Sc2SSeTe (P21/m)

This crystal was modelled from Sb2SSeTe (P21/m; itself made from Sb2Te3 by substitution) by replacing Sb by Sc.

Our DFT code relaxed the cell in r2SCAN+D3(BJ), with our DFT code's soft PAW datasets, plane waves to 500 eV, Gaussian smearing of 0.1 eV. That geometry also served for G0W0@r2SCAN (VASP). A copy was also relaxed with rVV10 (our DFT code).

Computing times, on virtual CPUs of a shared AMD EPYC server
Method | k-points | One run
r2SCAN+D3(BJ) (our DFT code) | 4×7×3 | 82 s on 1 CPU
rVV10 (our DFT code) | 4×7×3 | 61 s on 1 CPU
SCAN (VASP) | 4×7×3 | not given
HSE06+D3(BJ) (VASP) | 3×4×2 | not given
G0W0@r2SCAN (VASP) | 2×4×2 | not given
evGW0@r2SCAN (VASP) | 2×3×2 | not given
One run is the wall time to compute the 10-atom cell from scratch, at fixed geometry with those k-points, plus any analysis of its bands, orbitals and charges, which differs between methods. Semilocal runs correct the energies, forces and stresses of HSE06+D3(BJ) (VASP) for a coarse k-mesh, and a single run's time leaves them out.

The G0W0@r2SCAN gap is rough, as its basis and k-mesh aren't fully converged. Spin-orbit coupling is left out of the properties listed below, though the crystal holds Te. The formation energy's elemental references include the S8 molecule.

The crystal is monoclinic (P21/m). Its primitive cell in POSCAR format:
Sc2SSeTe
1.0
-1.851 6.4436 0
0 0 3.883
10.156 0.0217 0
S Se Sc Te
2 2 4 2
Direct
0.9588 0.75 0.7021
0.0412 0.25 0.2979
0.7461 0.75 0.9963
0.2539 0.25 0.0037
0.3329 0.75 0.8224
0.1489 0.75 0.1817
0.8511 0.25 0.8183
0.6671 0.25 0.1776
0.5611 0.75 0.3466
0.4389 0.25 0.6534

Property | r2SCAN+D3(BJ) | G0W0@r2SCAN | rVV10
Band gap (eV) | 0.79 | 1.56 | 0.53
Formation energy (eV/atom) | −1.841 | n/a | −1.590
Volume per atom (Å³) | 25.43 | n/a | 26.05
Bulk modulus (GPa) | n/a | n/a | 33

In r2SCAN+D3(BJ) the gap is indirect; the valence edge is mainly Te p and Sc d; the conduction edge is mainly Sc d. The self-consistent evGW0@r2SCAN in the program VASP gives a band gap of 1.76 eV. VdW-DF2 in the program VASP disagrees on the volume per atom, giving 28.14 Å³.

At 0 K, r2SCAN+D3(BJ) finds no imaginary vibration at the zone centre.